Relaxed structures: SnBiSbS4

In SnBiSbS4, every Bi atom was replaced by Sc, Ga or Y. Each began in the structure of SnBiSbS4, and the atoms and the lattice relaxed within its symmetry.

SnScSbS4 (I-4m2), unstable to distortion according to a learned potential, relaxed in PBEsol (GPAW):
{"group": "I-4m2", "cell": {"a": 5.432, "c": 10.834}, "sites": [["S", "4e", 0, 0, 0.2688], ["S", "4f", 0, 0.5, 0.5031], ["Sb", "2d", 0, 0.5, 0.75], ["Sc", "2b", 0, 0, 0.5], ["Sn", "2a", 0, 0, 0]]}

SnYSbS4 (I-4m2), unstable to distortion according to a learned potential, relaxed in PBEsol (GPAW):
{"group": "I-4m2", "cell": {"a": 5.533, "c": 11.104}, "sites": [["S", "4e", 0, 0, 0.26], ["S", "4f", 0, 0.5, 0.5067], ["Sb", "2d", 0, 0.5, 0.75], ["Sn", "2a", 0, 0, 0], ["Y", "2b", 0, 0, 0.5]]}

SnYSbS4 (I-4m2), held on the lattice of SnBiSbS4, relaxed in PBEsol (GPAW):
{"group": "I-4m2", "cell": {"a": 5.578, "c": 11.147}, "sites": [["S", "4e", 0, 0, 0.2605], ["S", "4f", 0, 0.5, 0.5075], ["Sb", "2d", 0, 0.5, 0.75], ["Sn", "2a", 0, 0, 0], ["Y", "2b", 0, 0, 0.5]]}
